Relaxed structures: Cs2TlNiF6

Hydrostatic pressure was applied to Cs2TlNiF6. The atoms and the lattice relaxed at each pressure.

Cs2TlNiF6 (Fm-3m), at 5 GPa, spin-polarized, relaxed in LDA (VASP):
{"group": "Fm-3m", "cell": {"a": 8.508}, "sites": [["Cs", "8c", 0.25, 0.25, 0.25], ["F", "24e", 0, 0, 0.221], ["Ni", "4a", 0, 0, 0], ["Tl", "4b", 0, 0, 0.5]]}

Cs2TlNiF6 (Fm-3m), at 10 GPa, spin-polarized, relaxed in LDA (VASP):
{"group": "Fm-3m", "cell": {"a": 8.368}, "sites": [["Cs", "8c", 0.25, 0.25, 0.25], ["F", "24e", 0, 0, 0.2233], ["Ni", "4a", 0, 0, 0], ["Tl", "4b", 0, 0, 0.5]]}

Cs2TlNiF6 (Fm-3m), at 15 GPa, spin-polarized, relaxed in LDA (VASP):
{"group": "Fm-3m", "cell": {"a": 8.259}, "sites": [["Cs", "8c", 0.25, 0.25, 0.25], ["F", "24e", 0, 0, 0.2249], ["Ni", "4a", 0, 0, 0], ["Tl", "4b", 0, 0, 0.5]]}
